Cubic MnIrCoPb from first principles

MnIrCoPb was modelled from MnIrCoGe (F-43m) by replacing Ge by Pb.

We optimised the atoms and lattice with plane-wave r2SCAN in our DFT code, keeping the symmetry. For comparison we relaxed it with the hybrid HSE06 (our DFT code) and PBEsol (our DFT code).

Computing times, on virtual CPUs of a shared AMD EPYC server
Method | k-points | One run
r2SCAN (our DFT code) | 11×11×11 | 60 s on 1 CPU
PBEsol (our DFT code) | 11×11×11 | 36 s on 1 CPU
MS0 (VASP) | 11×11×11 | not given
TPSS (VASP) | 11×11×11 | not given
HSE06 (our DFT code) | 9×9×9 | 62 s on 8 CPUs
HSE12s (our DFT code) | 9×9×9 | 50 s on 8 CPUs
RPA@PBEsol (VASP) | n/a | not given
PBEsol+DMFT (w2dynamics) | 16×16×16 | not given
One run is the wall time to compute the 4-atom cell from scratch, at fixed geometry with those k-points, plus any analysis of its bands, orbitals and charges, which differs between methods. The RPA's time for a cell covers about twenty starts of its program, on the primitive cell and several k-meshes, which count as one run. DMFT's k-points and times are for primitive cells, which can have fewer atoms, and one run covers its bands and all the iterations of its loop.

The formation energy's elemental references include antiferromagnetic fcc Mn. HSE06 tends to make a metal's bands too wide and its moments too large, so a GGA is often nearer to measurement. The density of states is a broadened average over interpolated bands, and can be 20% or more from the value at the Fermi level itself. Bulk MnIrCoPb was computed with parallel spins. At its relaxed geometry under PBEsol, one antiparallel start ends about 135 meV per magnetic atom higher, and no other order was tried.

data_MnIrCoPb
_symmetry_space_group_name_H-M 'F-43m'
_symmetry_Int_Tables_number 216
_cell_length_a 6.283
_cell_length_b 6.283
_cell_length_c 6.283
_cell_angle_alpha 90
_cell_angle_beta 90
_cell_angle_gamma 90
loop_
_atom_site_label
_atom_site_fract_x
_atom_site_fract_y
_atom_site_fract_z
Mn1 0 0 0
Co1 0.25 0.25 0.25
Pb1 0 0 0.5
Ir1 0.25 0.25 0.75

Property | Method and value
Formation energy (eV/atom) | r2SCAN gives 0.062, HSE06 gives −0.108, PBEsol gives 0.280
Spin moment per atom (μB) | r2SCAN gives 1.32, HSE06 gives 1.42, PBEsol gives 1.26
Volume per atom (Å³) | r2SCAN gives 15.50, HSE06 gives 15.95, PBEsol gives 14.97
Bulk modulus (GPa) | r2SCAN gives 158, HSE06 gives 136, PBEsol gives 185
Density of states at E_F (states/eV per atom) | r2SCAN gives 0.36, HSE06 gives 0.36, PBEsol gives 0.31

It has no band gap in r2SCAN. It has none in HSE06 or HSE12s either. Local-orbital PBEsol in the program CP2K has no result, as it didn't converge within the allowed steps. Dynamical mean-field theory (PBEsol+DMFT in w2dynamics; U = 7.3 eV and J = 0.88 eV on Co d; U = 6 eV and J = 0.76 eV on Mn d) describes the paramagnet at 600 K. Such results depend on U and J. The paramagnet is a bad metal, in which d electrons of Mn scatter too strongly to form quasiparticles, so it has no mass enhancement. It has unscreened d moments of up to 3.8 μB.

At 0 K, PBEsol finds no imaginary vibration at the zone centre. In r2SCAN it is unstable against its elements. The RPA's numerical error is about 5 meV per atom in a crystal with a clear gap and 15 in one without (40 in a magnetic metal), or at times three times that, so it doesn't resolve smaller differences. Its formation energies count from magnetic elements whose own energies can be 0.1 to 0.2 eV per atom off. In RPA@PBEsol (VASP), at the r2SCAN geometry and so with some strain energy, this crystal's formation energy from the elements is 0.092 eV/atom.